Relaxed structures: Ag5Al

One point defect at a time was put into Ag5Al: Ag vacancy (site 1 of 3); Ag vacancy (site 2 of 3); Ag vacancy (site 3 of 3). The perfect cell has 36 atoms. Its lattice was held, and the atoms relaxed.

A neutral Ag vacancy (site 1 of 3) in Ag5Al (Cmmm), 36-atom cell, relaxed in r2SCAN:
{"group": "Cmmm", "cell": {"a": 12.127, "b": 12.178, "c": 8.227}, "sites": [["Ag", "2d", 0, 0, 0.5], ["Ag", "4g", 0.1721, 0.5, 0], ["Ag", "4h", 0.1718, 0.5, 0.5], ["Ag", "4i", 0, 0.3378, 0], ["Ag", "4j", 0, 0.3407, 0.5], ["Ag", "8o", 0.151, 0, 0.2431], ["Ag", "8p", 0.1549, 0.1648, 0], ["Ag", "8q", 0.1617, 0.1691, 0.5], ["Ag", "16r", 0.167, 0.3359, 0.2482], ["Al", "4l", 0, 0.5, 0.2459], ["Al", "8n", 0, 0.1731, 0.2517]]}

A neutral Ag vacancy (site 1 of 3) in Ag5Al (Cmmm), 36-atom cell, relaxed in PBEsol:
{"group": "Cmmm", "cell": {"a": 11.972, "b": 12.087, "c": 8.145}, "sites": [["Ag", "2d", 0, 0, 0.5], ["Ag", "4g", 0.1637, 0.5, 0], ["Ag", "4h", 0.1625, 0.5, 0.5], ["Ag", "4i", 0, 0.3288, 0], ["Ag", "4j", 0, 0.3305, 0.5], ["Ag", "8n", 0, 0.154, 0.2449], ["Ag", "8p", 0.1648, 0.1581, 0], ["Ag", "8q", 0.1679, 0.1639, 0.5], ["Ag", "16r", 0.1651, 0.3346, 0.2485], ["Al", "4l", 0, 0.5, 0.2465], ["Al", "8o", 0.1697, 0, 0.2496]]}

A neutral Ag vacancy (site 2 of 3) in Ag5Al (Cmmm), 36-atom cell, relaxed in r2SCAN:
{"group": "Amm2", "cell": {"a": 8.227, "b": 12.178, "c": 12.127}, "sites": [["Ag", "2a", 0, 0, 0.0016], ["Ag", "2a", 0, 0, 0.3336], ["Ag", "2b", 0.5, 0, 0.3319], ["Ag", "2b", 0.5, 0, 0.669], ["Ag", "2b", 0.5, 0, 0.9983], ["Ag", "4c", 0.2478, 0, 0.4964], ["Ag", "4c", 0.2481, 0, 0.1703], ["Ag", "4d", 0, 0.153, 0.8285], ["Ag", "4d", 0, 0.1664, 0.4981], ["Ag", "4d", 0, 0.1705, 0.1714], ["Ag", "4e", 0.5, 0.1652, 0.4982], ["Ag", "4e", 0.5, 0.1666, 0.1687], ["Ag", "4e", 0.5, 0.1687, 0.8336], ["Ag", "8f", 0.2475, 0.1625, 0.67], ["Ag", "8f", 0.2484, 0.1684, 0.9965], ["Al", "4c", 0.2545, 0, 0.8345], ["Al", "8f", 0.2462, 0.168, 0.333]]}

A neutral Ag vacancy (site 2 of 3) in Ag5Al (Cmmm), 36-atom cell, relaxed in PBEsol:
{"group": "Amm2", "cell": {"a": 8.145, "b": 11.972, "c": 12.087}, "sites": [["Ag", "2a", 0, 0, 0.0015], ["Ag", "2a", 0, 0, 0.333], ["Ag", "2b", 0.5, 0, 0.331], ["Ag", "2b", 0.5, 0, 0.6676], ["Ag", "2b", 0.5, 0, 0], ["Ag", "4c", 0.2483, 0, 0.1702], ["Ag", "4c", 0.2487, 0, 0.495], ["Ag", "4d", 0, 0.1559, 0.83], ["Ag", "4d", 0, 0.1647, 0.5], ["Ag", "4d", 0, 0.1703, 0.1698], ["Ag", "4e", 0.5, 0.1652, 0.4986], ["Ag", "4e", 0.5, 0.1677, 0.8336], ["Ag", "4e", 0.5, 0.1678, 0.1679], ["Ag", "8f", 0.2465, 0.1614, 0.6705], ["Ag", "8f", 0.2485, 0.1689, 0.9966], ["Al", "4c", 0.2535, 0, 0.8354], ["Al", "8f", 0.2463, 0.1682, 0.3324]]}

A neutral Ag vacancy (site 3 of 3) in Ag5Al (Cmmm), 36-atom cell, relaxed in r2SCAN:
{"group": "Amm2", "cell": {"a": 8.227, "b": 12.178, "c": 12.127}, "sites": [["Ag", "2a", 0, 0, 0.1709], ["Ag", "2b", 0.5, 0, 0.1729], ["Ag", "2b", 0.5, 0, 0.4941], ["Ag", "4c", 0.2399, 0, 0.337], ["Ag", "4c", 0.2479, 0, 0.9977], ["Ag", "4c", 0.2479, 0, 0.6661], ["Ag", "4d", 0, 0.1657, 0.6691], ["Ag", "4d", 0, 0.1676, 0.9956], ["Ag", "4e", 0.5, 0.1659, 0.6687], ["Ag", "4e", 0.5, 0.1661, 0.9963], ["Ag", "8f", 0.2453, 0.1653, 0.498], ["Ag", "8f", 0.2504, 0.1666, 0.1691], ["Ag", "8f", 0.2511, 0.1666, 0.8325], ["Al", "2a", 0, 0, 0.8301], ["Al", "2b", 0.5, 0, 0.8341], ["Al", "4d", 0, 0.1644, 0.3361], ["Al", "4e", 0.5, 0.1646, 0.3352]]}

A neutral Ag vacancy (site 3 of 3) in Ag5Al (Cmmm), 36-atom cell, relaxed in PBEsol:
{"group": "Amm2", "cell": {"a": 8.145, "b": 11.972, "c": 12.087}, "sites": [["Ag", "2a", 0, 0, 0.1711], ["Ag", "2b", 0.5, 0, 0.1713], ["Ag", "2b", 0.5, 0, 0.4942], ["Ag", "4c", 0.2425, 0, 0.3354], ["Ag", "4c", 0.2482, 0, 0.6669], ["Ag", "4c", 0.2483, 0, 0.998], ["Ag", "4d", 0, 0.1657, 0.6702], ["Ag", "4d", 0, 0.1676, 0.9952], ["Ag", "4e", 0.5, 0.1656, 0.6694], ["Ag", "4e", 0.5, 0.1674, 0.9957], ["Ag", "8f", 0.2442, 0.1639, 0.4991], ["Ag", "8f", 0.2503, 0.1669, 0.1674], ["Ag", "8f", 0.2511, 0.1678, 0.8329], ["Al", "2a", 0, 0, 0.8309], ["Al", "2b", 0.5, 0, 0.8347], ["Al", "4d", 0, 0.1634, 0.3366], ["Al", "4e", 0.5, 0.1643, 0.3344]]}
